Trigonal Mo6Cr7 from first principles

Mo6Cr7 was modelled from W6Cr7 (R-3m; itself made from Fe7Mo6 by substitution) by replacing W by Mo.

Method
Structure relaxed by PBE in our DFT code. Relaxed separately: the machine-learned potential MACE-MPA-0.

Computing times, on virtual CPUs of a shared Intel Xeon (Granite Rapids) server
Method | k-points | One run
PBE (our DFT code) | 7×7×7 | 2.1 min on 1 CPU
TPSS (VASP) | 7×7×7 | not given
MACE-MPA-0 | n/a | under 1 s on 1 CPU
One run is the wall time to compute the 13-atom cell from scratch, at fixed geometry with those k-points, plus any analysis of its bands, orbitals and charges, which differs between methods.

The density of states is a broadened average over interpolated bands, and can be 20% or more from the value at the Fermi level itself. The properties listed below are for a state with no moment on Cr.

Properties
Property | PBE | MACE-MPA-0
Formation energy (eV/atom) | 0.095 | 0.095
Volume per atom (Å³) | 13.67 | 13.68
Bulk modulus (GPa) | 255 | 193
Density of states within 0.4 eV of E_F (states/eV per atom) | 1.16 | n/a
Shear modulus (GPa) | 79 | 70
Highest phonon at Γ (cm⁻¹) | 386 | 205

It has no band gap in PBE, and the states at the Fermi level are mainly Cr d and Mo d.

Stability
At 0 K, PBE finds no imaginary vibration at the zone centre. In PBE it is unstable against its elements.

Structure
data_Mo6Cr7
_symmetry_space_group_name_H-M 'R-3m'
_symmetry_Int_Tables_number 166
_cell_length_a 4.828
_cell_length_b 4.828
_cell_length_c 26.409
_cell_angle_alpha 90
_cell_angle_beta 90
_cell_angle_gamma 120
loop_
_atom_site_label
_atom_site_fract_x
_atom_site_fract_y
_atom_site_fract_z
Cr1 0.3358 0.1679 0.075
Cr2 0 0 0
Mo1 0 0 0.3513
Mo2 0 0 0.168
Mo3 0 0 0.4529